Relaxed structures: Rb4KI5

In Rb4KI5, every K atom was replaced by Li, Na, Ag or Cs. Each began in the structure of Rb4KI5, and the atoms and the lattice relaxed within its symmetry.

Rb4LiI5 (Immm), unstable to distortion according to a learned potential, relaxed in PBEsol (VASP):
{"group": "Immm", "cell": {"a": 4.831, "b": 7.148, "c": 25.38}, "sites": [["I", "2d", 0, 0.5, 0], ["I", "4j", 0, 0.5, 0.2049], ["I", "4j", 0, 0.5, 0.4207], ["Li", "2a", 0, 0, 0], ["Rb", "4i", 0, 0, 0.1894], ["Rb", "4i", 0, 0, 0.4007]]}

Rb4LiI5 (Immm), unstable to distortion according to a learned potential, relaxed in r2SCAN (VASP):
{"group": "Immm", "cell": {"a": 4.914, "b": 7.265, "c": 25.717}, "sites": [["I", "2d", 0, 0.5, 0], ["I", "4j", 0, 0.5, 0.2043], ["I", "4j", 0, 0.5, 0.4196], ["Li", "2a", 0, 0, 0], ["Rb", "4i", 0, 0, 0.19], ["Rb", "4i", 0, 0, 0.4009]]}

Rb4NaI5 (Immm), relaxed in r2SCAN (VASP):
{"group": "Immm", "cell": {"a": 5.045, "b": 7.286, "c": 25.718}, "sites": [["I", "2d", 0, 0.5, 0], ["I", "4j", 0, 0.5, 0.2031], ["I", "4j", 0, 0.5, 0.4141], ["Na", "2a", 0, 0, 0], ["Rb", "4i", 0, 0, 0.1928], ["Rb", "4i", 0, 0, 0.4008]]}

Rb4AgI5 (Immm), unstable to distortion according to a learned potential, relaxed in r2SCAN (VASP):
{"group": "Immm", "cell": {"a": 4.851, "b": 7.245, "c": 25.73}, "sites": [["Ag", "2a", 0, 0, 0], ["I", "2d", 0, 0.5, 0], ["I", "4j", 0, 0.5, 0.2048], ["I", "4j", 0, 0.5, 0.4221], ["Rb", "4i", 0, 0, 0.1888], ["Rb", "4i", 0, 0, 0.4013]]}

Rb4CsI5 (Immm), relaxed in PBEsol (VASP):
{"group": "Immm", "cell": {"a": 5.206, "b": 7.386, "c": 26.071}, "sites": [["Cs", "2a", 0, 0, 0], ["I", "2d", 0, 0.5, 0], ["I", "4j", 0, 0.5, 0.1989], ["I", "4j", 0, 0.5, 0.3946], ["Rb", "4i", 0, 0, 0.2026], ["Rb", "4i", 0, 0, 0.3993]]}

Rb4CsI5 (Immm), relaxed in r2SCAN (VASP):
{"group": "Immm", "cell": {"a": 5.283, "b": 7.499, "c": 26.481}, "sites": [["Cs", "2a", 0, 0, 0], ["I", "2d", 0, 0.5, 0], ["I", "4j", 0, 0.5, 0.1989], ["I", "4j", 0, 0.5, 0.3941], ["Rb", "4i", 0, 0, 0.2029], ["Rb", "4i", 0, 0, 0.3992]]}

Rb4AgI5 (Immm), held on the lattice of Rb4KI5, relaxed in PBEsol (VASP):
{"group": "Immm", "cell": {"a": 5.118, "b": 7.252, "c": 25.618}, "sites": [["Ag", "2a", 0, 0, 0], ["I", "2d", 0, 0.5, 0], ["I", "4j", 0, 0.5, 0.2039], ["I", "4j", 0, 0.5, 0.4244], ["Rb", "4i", 0, 0, 0.1898], ["Rb", "4i", 0, 0, 0.4034]]}

Rb4AgI5 (Immm), held on the lattice of Rb4KI5, relaxed in r2SCAN (VASP):
{"group": "Immm", "cell": {"a": 5.187, "b": 7.351, "c": 25.973}, "sites": [["Ag", "2a", 0, 0, 0], ["I", "2d", 0, 0.5, 0], ["I", "4j", 0, 0.5, 0.2035], ["I", "4j", 0, 0.5, 0.4222], ["Rb", "4i", 0, 0, 0.1904], ["Rb", "4i", 0, 0, 0.4031]]}
